Computed properties of Y5In3O12 (P1)

This crystal was modelled from In2O3 (Pbcn) by replacing 62.5% of the In by Y in an ordered pattern.

Method
Structure relaxed by r2SCAN in our DFT code. Also run on that structure: the hybrid PBE0 (VASP). Relaxed separately: PBEsol (our DFT code).

Computing times, on virtual CPUs of a shared Intel Xeon (Granite Rapids) server
Method | k-points | One run
r2SCAN (our DFT code) | 3×4×4 | 2.6 min on 2 CPUs
r2SCAN (VASP) | 3×4×4 | not given
PBEsol (our DFT code) | 3×4×4 | 3.5 min on 1 CPU
r2SCAN+D3(BJ) (our DFT code) | 3×4×4 | 2.7 min on 1 CPU
PBE0 (VASP) | 2×2×2 | not given
One run is the wall time to compute the 20-atom cell from scratch, at fixed geometry with those k-points, plus any analysis of its bands, orbitals and charges, which differs between methods.

Structure
The crystal is triclinic (P1). Its primitive cell in POSCAR format:
Y5In3O12
1.0
8.1576 -0.0058 0.0856
-0.004 5.6259 0.0063
0.06 0.0063 5.8076
O In Y
12 3 5
Direct
0.8569 0.3794 0.5856
0.6497 0.0997 0.1203
0.348 0.1126 0.4234
0.1534 0.4131 0.8561
0.1531 0.5877 0.3547
0.3483 0.8912 0.922
0.6532 0.8898 0.6315
0.8483 0.6185 0.0842
0.0183 0.9508 0.7283
0.5089 0.5511 0.2708
0.0155 0.0478 0.2292
0.5089 0.4585 0.7755
0.1106 0.2462 0.5168
0.6065 0.7519 0.9838
0.1098 0.7537 0.0167
0.3689 0.2648 0.0483
0.6103 0.2482 0.4838
0.8804 0.2458 0.9584
0.8818 0.7512 0.4598
0.3693 0.738 0.5508

Properties
Property | r2SCAN | PBE0 | PBEsol
Band gap (eV) | 3.75 | 5.39 | 3.04
Formation energy (eV/atom) | −3.066 | n/a | −2.842
Volume per atom (Å³) | 13.33 | n/a | 13.20
Mean static permittivity | n/a | n/a | 19.5
Bulk modulus (GPa) | n/a | n/a | 154

In r2SCAN the valence edge is mainly O p.

Stability
At 0 K, PBEsol finds no imaginary vibration at the zone centre.